Relaxed structures: Hf3ZrC2Te2

One point defect at a time was put into Hf3ZrC2Te2: Zr vacancy; N interstitial. The perfect cell has 32 atoms. Its lattice was held, and the atoms relaxed.

A neutral Zr vacancy in Hf3ZrC2Te2 (P3m1), 32-atom cell, relaxed in r2SCAN (VASP):
{"group": "P3m1", "cell": {"a": 7.055, "c": 13.121}, "sites": [["C", "1c", "2/3", "1/3", 0.4098], ["C", "1c", "2/3", "1/3", 0.9126], ["C", "3d", 0.1669, 0.3338, 0.4118], ["C", "3d", 0.175, 0.3499, 0.9207], ["Hf", "1a", 0, 0, 0.5004], ["Hf", "1b", "1/3", "2/3", 0.0072], ["Hf", "1b", "1/3", "2/3", 0.3236], ["Hf", "3d", 0.3198, 0.1599, 0.9948], ["Hf", "3d", 0.3321, 0.166, 0.3236], ["Hf", "3d", 0.5022, 0.0044, 0.4995], ["Te", "1a", 0, 0, 0.1624], ["Te", "1b", "1/3", "2/3", 0.659], ["Te", "3d", 0.3274, 0.1637, 0.658], ["Te", "3d", 0.502, 0.0041, 0.1631], ["Zr", "3d", 0.0061, 0.5031, 0.823]]}

A neutral Zr vacancy in Hf3ZrC2Te2 (P3m1), 32-atom cell, relaxed in PBEsol (VASP):
{"group": "P3m1", "cell": {"a": 6.971, "c": 13.073}, "sites": [["C", "1c", "2/3", "1/3", 0.4101], ["C", "1c", "2/3", "1/3", 0.912], ["C", "3d", 0.1669, 0.3338, 0.412], ["C", "3d", 0.1741, 0.3483, 0.9194], ["Hf", "1a", 0, 0, 0.5002], ["Hf", "1b", "1/3", "2/3", 0.007], ["Hf", "1b", "1/3", "2/3", 0.3231], ["Hf", "3d", 0.3212, 0.1606, 0.9957], ["Hf", "3d", 0.3324, 0.1662, 0.3232], ["Hf", "3d", 0.5019, 0.0039, 0.4996], ["Te", "1a", 0, 0, 0.1622], ["Te", "1b", "1/3", "2/3", 0.6594], ["Te", "3d", 0.3262, 0.1631, 0.6595], ["Te", "3d", 0.502, 0.004, 0.1626], ["Zr", "3d", 0.0058, 0.5029, 0.823]]}

A neutral N interstitial in Hf3ZrC2Te2 (P3m1), 32-atom cell, relaxed in r2SCAN (VASP):
{"group": "P3m1", "cell": {"a": 7.055, "c": 13.121}, "sites": [["C", "1a", 0, 0, 0.4081], ["C", "1a", 0, 0, 0.927], ["C", "3d", 0.5011, 0.0023, 0.407], ["C", "3d", 0.5033, 0.0066, 0.9159], ["Hf", "1b", "1/3", "2/3", 0.4923], ["Hf", "1c", "2/3", "1/3", 0.0026], ["Hf", "1c", "2/3", "1/3", 0.3211], ["Hf", "3d", 0.1659, 0.3318, 0.3215], ["Hf", "3d", 0.1727, 0.3453, 0.0011], ["Hf", "3d", 0.3326, 0.1663, 0.4949], ["N", "1a", 0, 0, 0.8178], ["Te", "1b", "1/3", "2/3", 0.1618], ["Te", "1c", "2/3", "1/3", 0.6566], ["Te", "3d", 0.1705, 0.341, 0.6505], ["Te", "3d", 0.3324, 0.1662, 0.1606], ["Zr", "1b", "1/3", "2/3", 0.8212], ["Zr", "3d", 0.34, 0.17, 0.8202]]}

A neutral N interstitial in Hf3ZrC2Te2 (P3m1), 32-atom cell, relaxed in PBEsol (VASP):
{"group": "P3m1", "cell": {"a": 6.971, "c": 13.073}, "sites": [["C", "1a", 0, 0, 0.4084], ["C", "1a", 0, 0, 0.9243], ["C", "3d", 0.501, 0.002, 0.4074], ["C", "3d", 0.5023, 0.0046, 0.9155], ["Hf", "1b", "1/3", "2/3", 0.4929], ["Hf", "1c", "2/3", "1/3", 0.0031], ["Hf", "1c", "2/3", "1/3", 0.3209], ["Hf", "3d", 0.166, 0.332, 0.321], ["Hf", "3d", 0.1716, 0.3431, 0.0014], ["Hf", "3d", 0.3325, 0.1662, 0.4955], ["N", "1a", 0, 0, 0.8153], ["Te", "1b", "1/3", "2/3", 0.1618], ["Te", "1c", "2/3", "1/3", 0.6558], ["Te", "3d", 0.1706, 0.3411, 0.6518], ["Te", "3d", 0.3325, 0.1663, 0.1607], ["Zr", "1b", "1/3", "2/3", 0.8212], ["Zr", "3d", 0.3424, 0.1712, 0.8199]]}
